Relaxed structures: ZrSiC2

The Si and Zr atoms of ZrSiC2 were arranged in different patterns on the sites that they share. All patterns used one cell of 16 atoms with 8 of these sites, and the atoms and the lattice relaxed.

ZrSiC2 (P3m1), P3m1 order with 38% unlike pairs, relaxed in PBEsol (VASP):
{"group": "P3m1", "cell": {"a": 3.315, "c": 22.135}, "sites": [["C", "1a", 0, 0, 0.2484], ["C", "1a", 0, 0, 0.5015], ["C", "1a", 0, 0, 0.7511], ["C", "1a", 0, 0, 0.9972], ["C", "1b", "1/3", "2/3", 0.3907], ["C", "1b", "1/3", "2/3", 0.8588], ["C", "1c", "2/3", "1/3", 0.1378], ["C", "1c", "2/3", "1/3", 0.6109], ["Si", "1a", 0, 0, 0.1622], ["Si", "1a", 0, 0, 0.4146], ["Si", "1b", "1/3", "2/3", 0.7752], ["Si", "1c", "2/3", "1/3", 0.527], ["Zr", "1a", 0, 0, 0.6494], ["Zr", "1a", 0, 0, 0.8979], ["Zr", "1b", "1/3", "2/3", 0.2893], ["Zr", "1c", "2/3", "1/3", 0.036]]}

ZrSiC2 (P3m1), P3m1 order with 25% unlike pairs, relaxed in PBEsol (VASP):
{"group": "P3m1", "cell": {"a": 3.322, "c": 22.061}, "sites": [["C", "1a", 0, 0, 0.0167], ["C", "1a", 0, 0, 0.24], ["C", "1a", 0, 0, 0.4889], ["C", "1a", 0, 0, 0.7688], ["C", "1b", "1/3", "2/3", 0.3498], ["C", "1b", "1/3", "2/3", 0.8768], ["C", "1c", "2/3", "1/3", 0.1284], ["C", "1c", "2/3", "1/3", 0.6274], ["Si", "1a", 0, 0, 0.1532], ["Si", "1b", "1/3", "2/3", 0.2659], ["Si", "1b", "1/3", "2/3", 0.7928], ["Si", "1c", "2/3", "1/3", 0.0412], ["Zr", "1a", 0, 0, 0.3892], ["Zr", "1a", 0, 0, 0.6664], ["Zr", "1a", 0, 0, 0.9148], ["Zr", "1c", "2/3", "1/3", 0.5279]]}

ZrSiC2 (P3m1), P3m1 order with 12% unlike pairs, relaxed in PBEsol (VASP):
{"group": "P3m1", "cell": {"a": 3.298, "c": 22.339}, "sites": [["C", "1a", 0, 0, 0.0273], ["C", "1a", 0, 0, 0.2485], ["C", "1a", 0, 0, 0.4708], ["C", "1a", 0, 0, 0.7496], ["C", "1b", "1/3", "2/3", 0.3603], ["C", "1b", "1/3", "2/3", 0.8872], ["C", "1c", "2/3", "1/3", 0.1381], ["C", "1c", "2/3", "1/3", 0.6099], ["Si", "1a", 0, 0, 0.1633], ["Si", "1a", 0, 0, 0.3867], ["Si", "1b", "1/3", "2/3", 0.2749], ["Si", "1c", "2/3", "1/3", 0.0521], ["Zr", "1a", 0, 0, 0.6512], ["Zr", "1a", 0, 0, 0.9268], ["Zr", "1b", "1/3", "2/3", 0.7894], ["Zr", "1c", "2/3", "1/3", 0.5118]]}
